Relaxed structures: SnBiSbTe4

Sheets with different numbers of (0001) layers were taken from layered SnBiSbTe4, stacked as in the bulk. Each sheet stands free in vacuum, and its atoms and in-plane lattice relaxed.

SnBiSbTe4 (R3m), relaxed in rev-vdW-DF2 (Quantum ESPRESSO):
{"group": "R3m", "cell": {"a": 4.412, "c": 41.804}, "sites": [["Bi", "3a", 0, 0, 0.4268], ["Sb", "3a", 0, 0, 0.5737], ["Sn", "3a", 0, 0, 0.9989], ["Te", "3a", 0, 0, 0.135], ["Te", "3a", 0, 0, 0.2874], ["Te", "3a", 0, 0, 0.7109], ["Te", "3a", 0, 0, 0.8675]]}

A sheet of SnBiSbTe4 (R3m), 2 layers, relaxed in rev-vdW-DF2 (Quantum ESPRESSO):
14
Lattice="4.3955 0 0 -2.1977 3.8066 0 0 0 38.0731" pbc="T T F"
Te 0 0 6.431
Sb 0 2.538 8.073
Te 2.198 1.269 10.05
Sn 0 0 11.93
Te 0 2.538 13.837
Bi 2.198 1.269 15.903
Te 0 0 17.647
Te 0 2.538 20.426
Sb 2.198 1.269 22.089
Te 0 0 24.055
Sn 0 2.538 25.949
Te 2.198 1.269 27.841
Bi 0 0 29.919
Te 0 2.538 31.641
